Relaxed structures: Ca2FeMoO6

Biaxial strain was applied to Ca2FeMoO6 in the (010) plane. Positive strain is tensile. The atoms and the rest of the lattice relaxed, so that the only stress is the imposed one.

Ca2FeMoO6 (P21/c), unstable to distortion according to a learned potential, relaxed in PBEsol (VASP) (doubtful):
{"group": "P2_1/c", "cell": {"a": 5.293, "b": 5.376, "c": 9.177, "beta": 124.95}, "sites": [["Ca", "4e", 0.2609, 0.5428, 0.2518], ["Fe", "2d", 0.5, 0, 0.5], ["Mo", "2a", 0, 0, 0], ["O", "4e", 0.1796, 0.5131, 0.7513], ["O", "4e", 0.2485, 0.2109, 0.5377], ["O", "4e", 0.3277, 0.712, 0.5364]]}

Ca2FeMoO6 (P21/c), -3% biaxial strain in the (010) plane, relaxed in PBEsol (VASP) (doubtful):
{"group": "P2_1/c", "cell": {"a": 5.134, "b": 5.535, "c": 8.902, "beta": 124.96}, "sites": [["Ca", "4e", 0.2644, 0.5566, 0.2486], ["Fe", "2d", 0.5, 0, 0.5], ["Mo", "2a", 0, 0, 0], ["O", "4e", 0.1771, 0.5162, 0.7529], ["O", "4e", 0.2478, 0.2112, 0.5411], ["O", "4e", 0.3383, 0.7088, 0.5395]]}

Ca2FeMoO6 (P21/c), -1.5% biaxial strain in the (010) plane, relaxed in PBEsol (VASP) (doubtful):
{"group": "P2_1/c", "cell": {"a": 5.214, "b": 5.456, "c": 9.04, "beta": 124.96}, "sites": [["Ca", "4e", 0.2628, 0.55, 0.2502], ["Fe", "2d", 0.5, 0, 0.5], ["Mo", "2a", 0, 0, 0], ["O", "4e", 0.1784, 0.5147, 0.7521], ["O", "4e", 0.2487, 0.2113, 0.5395], ["O", "4e", 0.3328, 0.7107, 0.5381]]}

Ca2FeMoO6 (P21/c), +1.5% biaxial strain in the (010) plane, relaxed in PBEsol (VASP) (doubtful):
{"group": "P2_1/c", "cell": {"a": 5.372, "b": 5.295, "c": 9.315, "beta": 124.96}, "sites": [["Ca", "4e", 0.2582, 0.5353, 0.2534], ["Fe", "2d", 0.5, 0, 0.5], ["Mo", "2a", 0, 0, 0], ["O", "4e", 0.1814, 0.5115, 0.7505], ["O", "4e", 0.2468, 0.2095, 0.5355], ["O", "4e", 0.3232, 0.7121, 0.5341]]}

Ca2FeMoO6 (P21/c), +3% biaxial strain in the (010) plane, relaxed in PBEsol (VASP) (doubtful):
{"group": "P2_1/c", "cell": {"a": 5.452, "b": 5.214, "c": 9.453, "beta": 124.96}, "sites": [["Ca", "4e", 0.254, 0.5266, 0.2549], ["Fe", "2d", 0.5, 0, 0.5], ["Mo", "2a", 0, 0, 0], ["O", "4e", 0.1845, 0.5096, 0.75], ["O", "4e", 0.2422, 0.2063, 0.5323], ["O", "4e", 0.3194, 0.7104, 0.5307]]}

Ca2FeMoO6 (P21/c), +3% biaxial strain in the (010) plane, other dimensions held, relaxed in PBEsol (VASP) (doubtful):
{"group": "P2_1/c", "cell": {"a": 5.452, "b": 5.376, "c": 9.453, "beta": 124.96}, "sites": [["Ca", "4e", 0.2582, 0.5348, 0.2536], ["Fe", "2d", 0.5, 0, 0.5], ["Mo", "2a", 0, 0, 0], ["O", "4e", 0.1814, 0.5129, 0.7492], ["O", "4e", 0.247, 0.2129, 0.5349], ["O", "4e", 0.319, 0.7131, 0.5331]]}
